Relaxed structures: ZrAg

The crystal structure of ZrAg was changed from P4/nmm to CsCl type or CuPt type. The composition was held, and the atoms and the lattice relaxed within each structure's symmetry.

ZrAg (R-3m), relaxed in LDA (SIESTA):
{"group": "R-3m", "cell": {"a": 2.932, "c": 14.982}, "sites": [["Ag", "3b", 0, 0, 0.5], ["Zr", "3a", 0, 0, 0]]}
